Relaxed structures: V4GaPb

In V4GaPb, a fraction x of the Pb atoms was replaced by Si. Every composition used one cell of 12 atoms with 2 of these sites, and the atoms and the lattice relaxed.

V4GaPb (P4/mmm), relaxed in PBEsol (VASP):
{"group": "P4/mmm", "cell": {"a": 3.193, "c": 8.75}, "sites": [["Ga", "1a", 0, 0, 0], ["Pb", "1d", 0.5, 0.5, 0.5], ["V", "2g", 0, 0, 0.2972], ["V", "2h", 0.5, 0.5, 0.1693]]}

V4GaPb (P4/mmm), relaxed in MS-PBEl (VASP):
{"group": "P4/mmm", "cell": {"a": 3.223, "c": 8.766}, "sites": [["Ga", "1a", 0, 0, 0], ["Pb", "1d", 0.5, 0.5, 0.5], ["V", "2g", 0, 0, 0.2991], ["V", "2h", 0.5, 0.5, 0.167]]}

V8Ga2PbSi (I4/mmm), relaxed in PBEsol (VASP):
{"group": "I4/mmm", "cell": {"a": 4.473, "c": 16.734}, "sites": [["Ga", "4d", 0, 0.5, 0.25], ["Pb", "2a", 0, 0, 0], ["Si", "2b", 0, 0, 0.5], ["V", "4e", 0, 0, 0.1653], ["V", "4e", 0, 0, 0.3407], ["V", "8g", 0, 0.5, 0.0918]]}

V8Ga2PbSi (I4/mmm), relaxed in MS-PBEl (VASP):
{"group": "I4/mmm", "cell": {"a": 4.513, "c": 16.783}, "sites": [["Ga", "4d", 0, 0.5, 0.25], ["Pb", "2a", 0, 0, 0], ["Si", "2b", 0, 0, 0.5], ["V", "4e", 0, 0, 0.1665], ["V", "4e", 0, 0, 0.3393], ["V", "8g", 0, 0.5, 0.0919]]}

V4GaSi (P4/mmm), relaxed in PBEsol (VASP):
{"group": "P4/mmm", "cell": {"a": 3.108, "c": 8.115}, "sites": [["Ga", "1a", 0, 0, 0], ["Si", "1d", 0.5, 0.5, 0.5], ["V", "2g", 0, 0, 0.334], ["V", "2h", 0.5, 0.5, 0.1815]]}

V4GaSi (P4/mmm), relaxed in MS-PBEl (VASP):
{"group": "P4/mmm", "cell": {"a": 3.138, "c": 8.145}, "sites": [["Ga", "1a", 0, 0, 0], ["Si", "1d", 0.5, 0.5, 0.5], ["V", "2g", 0, 0, 0.3351], ["V", "2h", 0.5, 0.5, 0.1807]]}
